Relaxed structures: CoAl5

In CoAl5, one Al atom in 20 (site 2 of 3) was replaced by Ga, Ge or Pb. All runs used one cell of 24 atoms, in which the atoms and the lattice relaxed.

CoAl5 (P-3m1), spin-polarized, relaxed in rVV10 (our DFT code):
{"group": "P-3m1", "cell": {"a": 2.809, "c": 13.159}, "sites": [["Al", "1b", 0, 0, 0.5], ["Al", "2d", "1/3", "2/3", 0.3204], ["Al", "2d", "1/3", "2/3", 0.859], ["Co", "1a", 0, 0, 0]]}

Ga substituting for Al (site 2 of 3) in CoAl5 (P-3m1), 1 in 20, spin-polarized, relaxed in PBEsol (VASP):
{"group": "P3m1", "cell": {"a": 5.59, "c": 13.093}, "sites": [["Al", "1a", 0, 0, 0.6807], ["Al", "1b", "1/3", "2/3", 0.5003], ["Al", "1c", "2/3", "1/3", 0.3181], ["Al", "1c", "2/3", "1/3", 0.8623], ["Al", "3d", 0.0002, 0.5001, 0.138], ["Al", "3d", 0.1667, 0.3335, 0.8613], ["Al", "3d", 0.1669, 0.3338, 0.3196], ["Al", "3d", 0.3334, 0.1667, 0.4999], ["Al", "3d", 0.5002, 0.0005, 0.6809], ["Co", "1b", "1/3", "2/3", 0.9999], ["Co", "3d", 0.332, 0.166, 0.9998], ["Ga", "1a", 0, 0, 0.1403]]}

Ga substituting for Al (site 2 of 3) in CoAl5 (P-3m1), 1 in 20, spin-polarized, relaxed in rVV10 (our DFT code):
{"group": "P3m1", "cell": {"a": 5.628, "c": 13.154}, "sites": [["Al", "1a", 0, 0, 0.6794], ["Al", "1b", "1/3", "2/3", 0.5007], ["Al", "1c", "2/3", "1/3", 0.3194], ["Al", "1c", "2/3", "1/3", 0.8587], ["Al", "3d", 0.0001, 0.5001, 0.1407], ["Al", "3d", 0.1668, 0.3336, 0.8586], ["Al", "3d", 0.1672, 0.3344, 0.3217], ["Al", "3d", 0.3336, 0.1668, 0.5001], ["Al", "3d", 0.5002, 0.0003, 0.6796], ["Co", "1b", "1/3", "2/3", 0], ["Co", "3d", 0.3343, 0.1672, 0.9991], ["Ga", "1a", 0, 0, 0.1427]]}

Ga substituting for Al (site 2 of 3) in CoAl5 (P-3m1), 1 in 20, spin-polarized, relaxed in r2SCAN (our DFT code) (doubtful):
{"group": "P3m1", "cell": {"a": 5.572, "c": 13.078}, "sites": [["Al", "1a", 0, 0, 0.679], ["Al", "1b", "1/3", "2/3", 0.5002], ["Al", "1c", "2/3", "1/3", 0.32], ["Al", "1c", "2/3", "1/3", 0.8594], ["Al", "3d", 0.0006, 0.5003, 0.1407], ["Al", "3d", 0.1669, 0.3337, 0.8586], ["Al", "3d", 0.167, 0.334, 0.3215], ["Al", "3d", 0.3334, 0.1667, 0.4999], ["Al", "3d", 0.5002, 0.0004, 0.6791], ["Co", "1b", "1/3", "2/3", 0.9998], ["Co", "3d", 0.3322, 0.1661, 0.9997], ["Ga", "1a", 0, 0, 0.1433]]}

Ge substituting for Al (site 2 of 3) in CoAl5 (P-3m1), 1 in 20, spin-polarized, relaxed in PBEsol (VASP):
{"group": "P3m1", "cell": {"a": 5.603, "c": 13.032}, "sites": [["Al", "1a", 0, 0, 0.6804], ["Al", "1b", "1/3", "2/3", 0.4999], ["Al", "1c", "2/3", "1/3", 0.3177], ["Al", "1c", "2/3", "1/3", 0.8623], ["Al", "3d", 0.0005, 0.5002, 0.1386], ["Al", "3d", 0.1666, 0.3332, 0.3203], ["Al", "3d", 0.1669, 0.3338, 0.861], ["Al", "3d", 0.3337, 0.1668, 0.5], ["Al", "3d", 0.5002, 0.0003, 0.6804], ["Co", "1b", "1/3", "2/3", 0.0002], ["Co", "3d", 0.3301, 0.165, 0.0003], ["Ge", "1a", 0, 0, 0.1374]]}

Ge substituting for Al (site 2 of 3) in CoAl5 (P-3m1), 1 in 20, spin-polarized, relaxed in rVV10 (our DFT code):
{"group": "P3m1", "cell": {"a": 5.643, "c": 13.1}, "sites": [["Al", "1a", 0, 0, 0.6791], ["Al", "1b", "1/3", "2/3", 0.5005], ["Al", "1c", "2/3", "1/3", 0.319], ["Al", "1c", "2/3", "1/3", 0.8586], ["Al", "3d", 0.0002, 0.5001, 0.1412], ["Al", "3d", 0.1669, 0.3339, 0.8583], ["Al", "3d", 0.167, 0.3341, 0.3225], ["Al", "3d", 0.3339, 0.1669, 0.5003], ["Al", "3d", 0.5001, 0.0003, 0.6791], ["Co", "1b", "1/3", "2/3", 0.0003], ["Co", "3d", 0.3326, 0.1663, 0.9995], ["Ge", "1a", 0, 0, 0.1397]]}

Ge substituting for Al (site 2 of 3) in CoAl5 (P-3m1), 1 in 20, spin-polarized, relaxed in r2SCAN (our DFT code) (doubtful):
{"group": "P3m1", "cell": {"a": 5.578, "c": 13.056}, "sites": [["Al", "1a", 0, 0, 0.679], ["Al", "1b", "1/3", "2/3", 0.5], ["Al", "1c", "2/3", "1/3", 0.3191], ["Al", "1c", "2/3", "1/3", 0.8599], ["Al", "3d", 0.0006, 0.5003, 0.1409], ["Al", "3d", 0.1668, 0.3337, 0.322], ["Al", "3d", 0.1668, 0.3337, 0.8582], ["Al", "3d", 0.3337, 0.1668, 0.5], ["Al", "3d", 0.5002, 0.0005, 0.679], ["Co", "1b", "1/3", "2/3", 0.9999], ["Co", "3d", 0.3289, 0.1644, 0.0002], ["Ge", "1a", 0, 0, 0.141]]}

Pb substituting for Al (site 2 of 3) in CoAl5 (P-3m1), 1 in 20, spin-polarized, relaxed in PBEsol (VASP):
{"group": "P3m1", "cell": {"a": 5.699, "c": 13.057}, "sites": [["Al", "1a", 0, 0, 0.6791], ["Al", "1b", "1/3", "2/3", 0.5062], ["Al", "1c", "2/3", "1/3", 0.3173], ["Al", "1c", "2/3", "1/3", 0.8532], ["Al", "3d", 0.0003, 0.5001, 0.6796], ["Al", "3d", 0.1673, 0.3347, 0.8595], ["Al", "3d", 0.1712, 0.3423, 0.3301], ["Al", "3d", 0.3354, 0.1677, 0.5026], ["Al", "3d", 0.5002, 0.0004, 0.1358], ["Co", "1b", "1/3", "2/3", 0.9989], ["Co", "3d", 0.3515, 0.1758, 0.993], ["Pb", "1a", 0, 0, 0.1439]]}

Pb substituting for Al (site 2 of 3) in CoAl5 (P-3m1), 1 in 20, spin-polarized, relaxed in rVV10 (our DFT code):
{"group": "P3m1", "cell": {"a": 5.749, "c": 13.135}, "sites": [["Al", "1a", 0, 0, 0.6779], ["Al", "1b", "1/3", "2/3", 0.5073], ["Al", "1c", "2/3", "1/3", 0.3186], ["Al", "1c", "2/3", "1/3", 0.8502], ["Al", "3d", 0.0002, 0.5001, 0.6785], ["Al", "3d", 0.1674, 0.3349, 0.8565], ["Al", "3d", 0.172, 0.3441, 0.3328], ["Al", "3d", 0.3358, 0.1679, 0.5031], ["Al", "3d", 0.5005, 0.001, 0.1376], ["Co", "1b", "1/3", "2/3", 0.9987], ["Co", "3d", 0.352, 0.176, 0.9917], ["Pb", "1a", 0, 0, 0.1468]]}

Pb substituting for Al (site 2 of 3) in CoAl5 (P-3m1), 1 in 20, spin-polarized, relaxed in r2SCAN (our DFT code) (doubtful):
{"group": "P3m1", "cell": {"a": 5.684, "c": 13.078}, "sites": [["Al", "1a", 0, 0, 0.6783], ["Al", "1b", "1/3", "2/3", 0.5052], ["Al", "1c", "2/3", "1/3", 0.3198], ["Al", "1c", "2/3", "1/3", 0.8482], ["Al", "3d", 0.0006, 0.5003, 0.1399], ["Al", "3d", 0.0013, 0.5006, 0.6776], ["Al", "3d", 0.1677, 0.3354, 0.8575], ["Al", "3d", 0.1707, 0.3414, 0.3314], ["Al", "3d", 0.3351, 0.1676, 0.5027], ["Co", "1b", "1/3", "2/3", 0], ["Co", "3d", 0.3613, 0.1807, 0.9925], ["Pb", "1a", 0, 0, 0.1437]]}
